Crystal record: AgZnGaTe3 (Cm)

The starting structure is a calculated one, made by putting other elements into a structure from the Materials Project or the Crystallography Open Database and relaxing it with the learned potential PET-OMat.

Method
Structure relaxed by HSE06 in our DFT code. Relaxed separately: r2SCAN (our DFT code) and the machine-learned potential MACE-MPA-0+D3(BJ).

Computing times, on virtual CPUs of a shared AMD EPYC server
Method | k-points | One run
HSE06 (our DFT code) | 6×4×6 | 88 s on 4 CPUs
HSE06 (VASP) | 4×3×4 | not given
r2SCAN (our DFT code) | 6×4×6 | 92 s on 1 CPU
SCAN (VASP) | 6×4×6 | not given
mTASK (VASP) | 6×4×6 | not given
HSE12 (VASP) | 4×3×4 | not given
MACE-MPA-0+D3(BJ) | n/a | under 1 s on 1 CPU
One run is the wall time to compute the 6-atom cell from scratch, at fixed geometry with those k-points, plus any analysis of its bands, orbitals and charges, which differs between methods. Semilocal runs correct the energies, forces and stresses of HSE06 (VASP) and HSE12 (VASP) for a coarse k-mesh, and a single run's time leaves them out.

Spin-orbit coupling is left out of the properties listed below, though the crystal holds Te.

Structure
The crystal is monoclinic, Cm (No. 8), with a = 14.604 Å, b = 4.367 Å, c = 6.323 Å, β = 115.6°. Its sites are Zn 2a (0.3332, 0, 0.332); Ga 2a (0.6651, 0, 0.680); Ag 2a (0.0005, 0, 0.003); Te 2a (0.1724, 0, 0.436), 2a (0.4986, 0, 0.730), 2a (0.8268, 0, 0.085).

Properties
Property | Method and value
Band gap (eV) | HSE06 gives 0.90, r2SCAN gives 0.47
Formation energy (eV/atom) | HSE06 gives −0.457, r2SCAN gives −0.398, MACE-MPA-0+D3(BJ) gives −0.255
Volume per atom (Å³) | HSE06 gives 30.30, r2SCAN gives 30.02, MACE-MPA-0+D3(BJ) gives 29.70
Bulk modulus (GPa) | MACE-MPA-0+D3(BJ) gives 46
Harmonic-mean electron mass (m_e) | r2SCAN gives 0.084
Shear modulus (GPa) | MACE-MPA-0+D3(BJ) gives 15

In HSE06 the gap is direct; the valence edge is mainly Te p; the conduction edge is mainly Te s and Ga s. PBEsol+D3(BJ) in the program GPAW disagrees on the band gap, giving 0.02 eV. Local-orbital AM05 in the program SIESTA disagrees on the band gap, giving 0.08 eV.

Stability
At 0 K, PBEsol in our DFT code finds no imaginary vibration at the zone centre.